Relaxed structures: Nb6C5N

Biaxial strain was applied to Nb6C5N in the (0001) plane. Positive strain is tensile. The atoms and the rest of the lattice relaxed, so that the only stress is the imposed one.

Nb6C5N (P-31m), -0.5% biaxial strain in the (0001) plane, relaxed in r2SCAN (VASP):
{"group": "P-31m", "cell": {"a": 5.329, "c": 5.382}, "sites": [["C", "1b", 0, 0, 0.5], ["C", "2c", "1/3", "2/3", 0], ["C", "2d", "1/3", "2/3", 0.5], ["N", "1a", 0, 0, 0], ["Nb", "6k", 0, 0.3338, 0.2534]]}

Nb6C5N (P-31m), -0.5% biaxial strain in the (0001) plane, relaxed in PBEsol (VASP):
{"group": "P-31m", "cell": {"a": 5.296, "c": 5.336}, "sites": [["C", "1b", 0, 0, 0.5], ["C", "2c", "1/3", "2/3", 0], ["C", "2d", "1/3", "2/3", 0.5], ["N", "1a", 0, 0, 0], ["Nb", "6k", 0, 0.3333, 0.2528]]}

Nb6C5N (P-31m), -1% biaxial strain in the (0001) plane, relaxed in r2SCAN (VASP):
{"group": "P-31m", "cell": {"a": 5.303, "c": 5.4}, "sites": [["C", "1b", 0, 0, 0.5], ["C", "2c", "1/3", "2/3", 0], ["C", "2d", "1/3", "2/3", 0.5], ["N", "1a", 0, 0, 0], ["Nb", "6k", 0, 0.3337, 0.2535]]}

Nb6C5N (P-31m), -1% biaxial strain in the (0001) plane, relaxed in PBEsol (VASP):
{"group": "P-31m", "cell": {"a": 5.27, "c": 5.355}, "sites": [["C", "1b", 0, 0, 0.5], ["C", "2c", "1/3", "2/3", 0], ["C", "2d", "1/3", "2/3", 0.5], ["N", "1a", 0, 0, 0], ["Nb", "6k", 0, 0.3333, 0.2528]]}

Nb6C5N (P-31m), -1.5% biaxial strain in the (0001) plane, relaxed in r2SCAN (VASP):
{"group": "P-31m", "cell": {"a": 5.276, "c": 5.419}, "sites": [["C", "1b", 0, 0, 0.5], ["C", "2c", "1/3", "2/3", 0], ["C", "2d", "1/3", "2/3", 0.5], ["N", "1a", 0, 0, 0], ["Nb", "6k", 0, 0.3337, 0.2536]]}

Nb6C5N (P-31m), -1.5% biaxial strain in the (0001) plane, relaxed in PBEsol (VASP):
{"group": "P-31m", "cell": {"a": 5.243, "c": 5.375}, "sites": [["C", "1b", 0, 0, 0.5], ["C", "2c", "1/3", "2/3", 0], ["C", "2d", "1/3", "2/3", 0.5], ["N", "1a", 0, 0, 0], ["Nb", "6k", 0, 0.3332, 0.2529]]}

Nb6C5N (P-31m), -1.5% biaxial strain in the (0001) plane, other dimensions held, relaxed in r2SCAN (VASP):
{"group": "P-31m", "cell": {"a": 5.276, "c": 5.366}, "sites": [["C", "1b", 0, 0, 0.5], ["C", "2c", "1/3", "2/3", 0], ["C", "2d", "1/3", "2/3", 0.5], ["N", "1a", 0, 0, 0], ["Nb", "6k", 0, 0.3336, 0.2533]]}

Nb6C5N (P-31m), -1.5% biaxial strain in the (0001) plane, other dimensions held, relaxed in PBEsol (VASP):
{"group": "P-31m", "cell": {"a": 5.243, "c": 5.318}, "sites": [["C", "1b", 0, 0, 0.5], ["C", "2c", "1/3", "2/3", 0], ["C", "2d", "1/3", "2/3", 0.5], ["N", "1a", 0, 0, 0], ["Nb", "6k", 0, 0.3332, 0.2526]]}
